Relaxed structures: V2O3

In V2O3, one O atom in 24 was replaced by N, F or P. All runs used one cell of 40 atoms, in which the atoms and the lattice relaxed.

F substituting for O in V2O3 (R-3c), 1 in 24, spin-polarized, relaxed in PBEsol:
{"group": "C2", "cell": {"a": 10.995, "b": 9.6, "c": 7.281, "beta": 100.59}, "sites": [["F", "2a", 0, 0.6669, 0], ["O", "2a", 0, 0.1642, 0], ["O", "2b", 0, 0.3372, 0.5], ["O", "2b", 0, 0.8373, 0.5], ["O", "4c", 0.0812, 0.92, 0.1631], ["O", "4c", 0.0815, 0.5808, 0.664], ["O", "4c", 0.0816, 0.0815, 0.6628], ["O", "4c", 0.082, 0.4194, 0.1609], ["O", "4c", 0.165, 0.3285, 0.8324], ["O", "4c", 0.1679, 0.6695, 0.3393], ["O", "4c", 0.1687, 0.167, 0.3349], ["O", "4c", 0.1689, 0.8321, 0.8419], ["O", "4c", 0.2471, 0.5881, 0.9998], ["O", "4c", 0.2498, 0.4119, 0.4982], ["V", "4c", 0.0895, 0.4995, 0.4102], ["V", "4c", 0.0897, 0.9994, 0.4115], ["V", "4c", 0.0908, 0.003, 0.9115], ["V", "4c", 0.091, 0.4901, 0.904], ["V", "4c", 0.1601, 0.2479, 0.5839], ["V", "4c", 0.1602, 0.2499, 0.0899], ["V", "4c", 0.1605, 0.7508, 0.5933], ["V", "4c", 0.1696, 0.7577, 0.0993]]}

F substituting for O in V2O3 (R-3c), 1 in 24, spin-polarized, relaxed in r2SCAN (doubtful):
{"group": "C2", "cell": {"a": 10.948, "b": 10.065, "c": 7.398, "beta": 97.52}, "sites": [["F", "2a", 0, 0.6634, 0], ["O", "2a", 0, 0.1533, 0], ["O", "2b", 0, 0.3446, 0.5], ["O", "2b", 0, 0.8442, 0.5], ["O", "4c", 0.0777, 0.4241, 0.1512], ["O", "4c", 0.078, 0.0757, 0.6557], ["O", "4c", 0.0791, 0.5778, 0.6562], ["O", "4c", 0.0795, 0.9229, 0.1574], ["O", "4c", 0.1657, 0.3249, 0.8428], ["O", "4c", 0.1711, 0.1717, 0.3467], ["O", "4c", 0.1715, 0.6725, 0.3444], ["O", "4c", 0.1721, 0.8267, 0.8456], ["O", "4c", 0.2477, 0.5941, 0.0023], ["O", "4c", 0.249, 0.4054, 0.4999], ["V", "4c", 0.0962, 0.5007, 0.3995], ["V", "4c", 0.0973, 0.9986, 0.9023], ["V", "4c", 0.0978, 0.9994, 0.4031], ["V", "4c", 0.0991, 0.4978, 0.8956], ["V", "4c", 0.1515, 0.248, 0.1009], ["V", "4c", 0.1522, 0.2488, 0.5965], ["V", "4c", 0.1534, 0.7513, 0.5979], ["V", "4c", 0.1639, 0.757, 0.1028]]}
